Relaxed structures: MgZn3S4

A uniaxial stress strained MgZn3S4 along [010]. Positive strain is tensile. Indices refer to the conventional cell of the ordered crystal (Pm). On the hexagonal axes of the simpler crystal in which Mg and Zn aren't told apart, [010] is of the type <11-20>. The atoms and the rest of the lattice relaxed, so that the only stress is the imposed one.

MgZn3S4 (Pm), -2.4% uniaxial strain along [010], relaxed in PBEsol (GPAW):
{"group": "Pm", "cell": {"a": 6.307, "b": 3.741, "c": 6.726, "beta": 90.02}, "sites": [["Mg", "1b", 0.4991, 0.5, 0.0893], ["S", "1a", 0.365, 0, 0.9061], ["S", "1a", 0.869, 0, 0.5932], ["S", "1b", 0.3682, 0.5, 0.4279], ["S", "1b", 0.8856, 0.5, 0.0954], ["Zn", "1a", 0.4992, 0, 0.5884], ["Zn", "1a", 0.9988, 0, 0.9192], ["Zn", "1b", 0.9995, 0.5, 0.4269]]}

MgZn3S4 (Pm), -1.2% uniaxial strain along [010], relaxed in PBEsol (GPAW):
{"group": "Pm", "cell": {"a": 6.292, "b": 3.787, "c": 6.694, "beta": 90.03}, "sites": [["Mg", "1b", 0.4984, 0.5, 0.0894], ["S", "1a", 0.3656, 0, 0.9084], ["S", "1a", 0.8696, 0, 0.591], ["S", "1b", 0.3688, 0.5, 0.4302], ["S", "1b", 0.8861, 0.5, 0.0932], ["Zn", "1a", 0.4986, 0, 0.5884], ["Zn", "1a", 0.9982, 0, 0.9192], ["Zn", "1b", 0.999, 0.5, 0.4268]]}

MgZn3S4 (Pm), +1.2% uniaxial strain along [010], relaxed in PBEsol (GPAW):
{"group": "Pm", "cell": {"a": 6.262, "b": 3.879, "c": 6.628, "beta": 90.06}, "sites": [["Mg", "1b", 0.4968, 0.5, 0.0896], ["S", "1a", 0.367, 0, 0.9133], ["S", "1a", 0.8708, 0, 0.5863], ["S", "1b", 0.37, 0.5, 0.4352], ["S", "1b", 0.8869, 0.5, 0.0885], ["Zn", "1a", 0.4977, 0, 0.5886], ["Zn", "1a", 0.9971, 0, 0.9188], ["Zn", "1b", 0.998, 0.5, 0.4262]]}

MgZn3S4 (Pm), +2.4% uniaxial strain along [010], relaxed in PBEsol (GPAW):
{"group": "Pm", "cell": {"a": 6.246, "b": 3.925, "c": 6.595, "beta": 90.07}, "sites": [["Mg", "1b", 0.4959, 0.5, 0.0897], ["S", "1a", 0.3677, 0, 0.916], ["S", "1a", 0.8714, 0, 0.5838], ["S", "1b", 0.3705, 0.5, 0.4378], ["S", "1b", 0.8873, 0.5, 0.086], ["Zn", "1a", 0.4973, 0, 0.5889], ["Zn", "1a", 0.9966, 0, 0.9185], ["Zn", "1b", 0.9976, 0.5, 0.4257]]}

MgZn3S4 (Pm), +2.4% uniaxial strain along [010], other dimensions held, relaxed in PBEsol (GPAW):
{"group": "Pm", "cell": {"a": 6.278, "b": 3.925, "c": 6.662, "beta": 90.04}, "sites": [["Mg", "1b", 0.4959, 0.5, 0.0895], ["S", "1a", 0.3677, 0, 0.9142], ["S", "1a", 0.8713, 0, 0.5854], ["S", "1b", 0.3706, 0.5, 0.4363], ["S", "1b", 0.8874, 0.5, 0.0876], ["Zn", "1a", 0.4971, 0, 0.5889], ["Zn", "1a", 0.9968, 0, 0.9187], ["Zn", "1b", 0.9976, 0.5, 0.4259]]}
